Relaxed structures: Nb3MoCrN5

Hydrostatic pressure was applied to Nb3MoCrN5. The atoms and the lattice relaxed at each pressure.

Nb3MoCrN5 (P3m1), at 3 GPa, relaxed in PBEsol (VASP):
{"group": "P3m1", "cell": {"a": 2.874, "c": 13.85}, "sites": [["Cr", "1a", 0, 0, 0.8976], ["Mo", "1a", 0, 0, 0.7092], ["N", "1c", "2/3", "1/3", 0.1945], ["N", "1c", "2/3", "1/3", 0.4016], ["N", "1c", "2/3", "1/3", 0.6094], ["N", "1c", "2/3", "1/3", 0.8069], ["N", "1c", "2/3", "1/3", 0.9882], ["Nb", "1a", 0, 0, 0.0901], ["Nb", "1a", 0, 0, 0.2976], ["Nb", "1a", 0, 0, 0.5049]]}

Nb3MoCrN5 (P3m1), at 6 GPa, relaxed in PBEsol (VASP):
{"group": "P3m1", "cell": {"a": 2.865, "c": 13.82}, "sites": [["Cr", "1a", 0, 0, 0.8976], ["Mo", "1a", 0, 0, 0.7092], ["N", "1c", "2/3", "1/3", 0.1945], ["N", "1c", "2/3", "1/3", 0.4016], ["N", "1c", "2/3", "1/3", 0.6094], ["N", "1c", "2/3", "1/3", 0.807], ["N", "1c", "2/3", "1/3", 0.988], ["Nb", "1a", 0, 0, 0.0901], ["Nb", "1a", 0, 0, 0.2976], ["Nb", "1a", 0, 0, 0.5049]]}

Nb3MoCrN5 (P3m1), at 9 GPa, relaxed in PBEsol (VASP):
{"group": "P3m1", "cell": {"a": 2.857, "c": 13.79}, "sites": [["Cr", "1a", 0, 0, 0.8976], ["Mo", "1a", 0, 0, 0.7092], ["N", "1c", "2/3", "1/3", 0.1944], ["N", "1c", "2/3", "1/3", 0.4016], ["N", "1c", "2/3", "1/3", 0.6095], ["N", "1c", "2/3", "1/3", 0.8072], ["N", "1c", "2/3", "1/3", 0.9879], ["Nb", "1a", 0, 0, 0.0901], ["Nb", "1a", 0, 0, 0.2976], ["Nb", "1a", 0, 0, 0.5049]]}
